Relaxed structures: Ag3Sb

One point defect at a time was put into Ag3Sb: Ag vacancy (site 1 of 3); Ag vacancy (site 3 of 3); Sb vacancy. The perfect cell has 32 atoms. Its lattice was held, and the atoms relaxed.

Ag3Sb (Pmm2), relaxed in PBE (VASP):
{"group": "Pmm2", "cell": {"a": 3.254, "b": 4.787, "c": 5.171}, "sites": [["Ag", "1b", 0, 0.5, 0.6491], ["Ag", "1c", 0.5, 0, 0.5032], ["Ag", "1d", 0.5, 0.5, 0.1698], ["Sb", "1a", 0, 0, 0.9979]]}

A neutral Ag vacancy (site 1 of 3) in Ag3Sb (Pmm2), 32-atom cell, relaxed in PBE (VASP):
{"group": "Imm2", "cell": {"a": 9.574, "b": 13.016, "c": 10.341}, "sites": [["Ag", "2a", 0, 0, 0.1627], ["Ag", "2a", 0, 0, 0.664], ["Ag", "2b", 0, 0.5, 0.6655], ["Ag", "4c", 0.2465, 0.5, 0.4978], ["Ag", "4c", 0.2486, 0.5, 0.0004], ["Ag", "4d", 0, 0.1206, 0.9197], ["Ag", "4d", 0, 0.1218, 0.4204], ["Ag", "4d", 0, 0.2334, 0.6678], ["Ag", "4d", 0, 0.2446, 0.1639], ["Ag", "4d", 0, 0.3649, 0.434], ["Ag", "4d", 0, 0.3764, 0.9292], ["Ag", "8e", 0.2473, 0.2533, 0.9983], ["Sb", "8e", 0.2377, 0.3788, 0.2509], ["Sb", "8e", 0.2447, 0.3742, 0.7495]]}

A neutral Ag vacancy (site 3 of 3) in Ag3Sb (Pmm2), 32-atom cell, relaxed in PBE (VASP):
{"group": "Imm2", "cell": {"a": 9.574, "b": 13.016, "c": 10.341}, "sites": [["Ag", "2a", 0, 0, 0.7499], ["Ag", "2b", 0, 0.5, 0.2508], ["Ag", "2b", 0, 0.5, 0.7487], ["Ag", "4c", 0.2464, 0, 0.4084], ["Ag", "4c", 0.2486, 0, 0.9187], ["Ag", "4d", 0, 0.2374, 0.7499], ["Ag", "4d", 0, 0.2525, 0.2495], ["Ag", "8e", 0.2476, 0.3702, 0.674], ["Ag", "8e", 0.2489, 0.252, 0.9146], ["Ag", "8e", 0.2492, 0.3786, 0.1748], ["Sb", "4d", 0, 0.1214, 0.4943], ["Sb", "4d", 0, 0.1228, 0.0113], ["Sb", "4d", 0, 0.3748, 0.5027], ["Sb", "4d", 0, 0.3757, 0.0001]]}

A neutral Sb vacancy in Ag3Sb (Pmm2), 32-atom cell, relaxed in PBE (VASP):
{"group": "Imm2", "cell": {"a": 9.574, "b": 13.016, "c": 10.341}, "sites": [["Ag", "4c", 0.2493, 0.5, 0.6787], ["Ag", "4c", 0.2495, 0.5, 0.1701], ["Ag", "4d", 0, 0.1167, 0.2472], ["Ag", "4d", 0, 0.1201, 0.7515], ["Ag", "4d", 0, 0.3673, 0.7533], ["Ag", "4d", 0, 0.3763, 0.2406], ["Ag", "8e", 0.2472, 0.3675, 0.9208], ["Ag", "8e", 0.2482, 0.2479, 0.1753], ["Ag", "8e", 0.2492, 0.117, 0.9127], ["Sb", "2a", 0, 0, 0.4979], ["Sb", "2b", 0, 0.5, 0.5065], ["Sb", "2b", 0, 0.5, 0.986], ["Sb", "4d", 0, 0.2244, 0.0052], ["Sb", "4d", 0, 0.2519, 0.5008]]}
